Relaxed structures: WRhPt

Films of WRhPt with (110) faces were cut to different thicknesses. Each has the bulk's composition, and bare surfaces. The in-plane lattice was held at the bulk's, and all atoms relaxed.

The (110) surface of WRhPt (I4mm), 3.9 Å film, relaxed in r2SCAN (VASP):
6
Lattice="6.1587 0.0008 0 -1.2469 3.7146 0 0 0 14.9475" pbc="T T F"
Pt 1.793 0.602 6.52
Rh 3.226 3.149 6.546
W 5.526 1.855 6.624
W 4.902 3.712 8.323
Rh 3.849 1.292 8.402
Pt 1.169 2.459 8.428

The (110) surface of WRhPt (I4mm), 3.9 Å film, relaxed in PBEsol (GPAW):
6
Lattice="6.1265 0.0007 0 -1.2405 3.6953 0 0 0 14.9475" pbc="T T F"
Pt 1.799 0.604 6.533
W 5.502 1.847 6.624
Rh 3.189 3.126 6.556
W 4.881 3.694 8.323
Rh 3.809 1.279 8.391
Pt 1.179 2.452 8.415

The (110) surface of WRhPt (I4mm), 5.8 Å film, relaxed in r2SCAN (VASP):
9
Lattice="6.1587 0.0008 0 -1.2469 3.7146 0 0 0 16.8949" pbc="T T F"
Pt 1.735 0.582 6.474
Rh 3.275 3.166 6.503
W 5.489 1.843 6.594
W 0.046 0.015 8.447
Rh 3.814 1.28 8.447
Pt 1.242 2.483 8.447
W 5.489 1.843 10.301
Pt 1.735 0.582 10.421
Rh 3.275 3.166 10.392

The (110) surface of WRhPt (I4mm), 5.8 Å film, relaxed in PBEsol (GPAW):
9
Lattice="6.1265 0.0007 0 -1.2405 3.6953 0 0 0 16.8949" pbc="T T F"
Pt 1.761 0.591 6.506
Rh 3.227 3.139 6.524
W 5.464 1.834 6.594
W 0.042 0.014 8.447
Rh 3.789 1.272 8.447
Pt 1.226 2.468 8.447
W 5.464 1.834 10.301
Pt 1.761 0.591 10.388
Rh 3.227 3.139 10.371

The (110) surface of WRhPt (I4mm), 7.8 Å film, relaxed in r2SCAN (VASP):
12
Lattice="6.1587 0.0008 0 -1.2469 3.7146 0 0 0 18.8424" pbc="T T F"
Pt 1.773 0.595 6.488
Rh 3.23 3.151 6.512
W 5.482 1.84 6.61
W 0.03 0.01 8.406
Rh 3.812 1.28 8.442
Pt 1.226 2.478 8.424
Pt 1.85 0.621 10.418
W -0.593 1.867 10.436
Rh 3.188 3.137 10.401
W 4.859 3.698 12.232
Rh 3.854 1.294 12.331
Pt 1.15 2.453 12.354

The (110) surface of WRhPt (I4mm), 7.8 Å film, relaxed in PBEsol (GPAW):
12
Lattice="6.1265 0.0007 0 -1.2405 3.6953 0 0 0 18.8424" pbc="T T F"
Pt 1.786 0.6 6.516
Rh 3.2 3.13 6.53
W 5.457 1.832 6.617
W 0.027 0.009 8.414
Rh 3.786 1.271 8.446
Pt 1.216 2.464 8.431
Pt 1.836 0.616 10.412
W -0.593 1.857 10.429
Rh 3.166 3.118 10.396
W 4.837 3.679 12.226
Rh 3.82 1.282 12.313
Pt 1.166 2.447 12.326

The (110) surface of WRhPt (I4mm), 9.7 Å film, relaxed in r2SCAN (VASP):
15
Lattice="6.1587 0.0008 0 -1.2469 3.7146 0 0 0 20.7899" pbc="T T F"
Pt 1.788 0.6 6.491
Rh 3.227 3.15 6.496
W 5.473 1.837 6.594
W 0.033 0.011 8.395
Rh 3.809 1.279 8.432
Pt 1.217 2.475 8.43
Pt 1.823 0.612 10.395
W 5.52 1.853 10.395
Rh 3.215 3.146 10.395
W 0.033 0.011 12.395
Rh 3.809 1.279 12.358
Pt 1.217 2.475 12.36
W 5.473 1.837 14.196
Pt 1.788 0.6 14.299
Rh 3.227 3.15 14.294

The (110) surface of WRhPt (I4mm), 9.7 Å film, relaxed in PBEsol (GPAW):
15
Lattice="6.1265 0.0007 0 -1.2405 3.6953 0 0 0 20.7899" pbc="T T F"
Pt 1.798 0.604 6.521
Rh 3.199 3.13 6.517
W 5.45 1.83 6.606
W 0.029 0.01 8.409
Rh 3.784 1.27 8.442
Pt 1.208 2.461 8.439
Pt 1.818 0.61 10.395
W 5.494 1.844 10.395
Rh 3.188 3.126 10.395
Rh 3.784 1.27 12.348
W 0.029 0.01 12.381
Pt 1.208 2.461 12.351
W 5.45 1.83 14.184
Pt 1.798 0.604 14.269
Rh 3.199 3.13 14.273
